Relaxed structures: VCl3

Sheets with different numbers of (0001) layers were taken from layered VCl3, stacked as in the bulk. Each sheet stands free in vacuum, and its atoms and in-plane lattice relaxed.

A sheet of VCl3 (R-3), 1 layer, spin-polarized, relaxed in rev-vdW-DF2 (VASP):
8
Lattice="5.939 0 0 -2.9695 5.1433 0 0 0 15.7171" pbc="T T F"
Cl 3.87 0 6.495
Cl 1.034 1.791 6.495
Cl -1.935 3.352 6.495
V 2.969 1.714 7.859
V 0 3.429 7.859
Cl 2.068 0 9.222
Cl -1.034 1.791 9.222
Cl 1.935 3.352 9.222

A sheet of VCl3 (R-3), 2 layers, spin-polarized, relaxed in rev-vdW-DF2 (VASP):
16
Lattice="5.9359 0 0 -2.968 5.1407 0 0 0 21.4428" pbc="T T F"
Cl 3.867 0 6.475
Cl 1.034 1.792 6.475
Cl -1.933 3.349 6.475
V 2.968 1.714 7.841
V 0 3.427 7.841
Cl 2.057 0.001 9.199
Cl 4.907 1.781 9.199
Cl 1.94 3.359 9.199
Cl 0.911 1.713 12.244
Cl -1.94 3.495 12.244
Cl 1.029 5.073 12.244
V 0 0 13.601
V 0 3.427 13.601
Cl -0.899 1.714 14.968
Cl 1.933 3.505 14.968
Cl -1.034 5.062 14.968
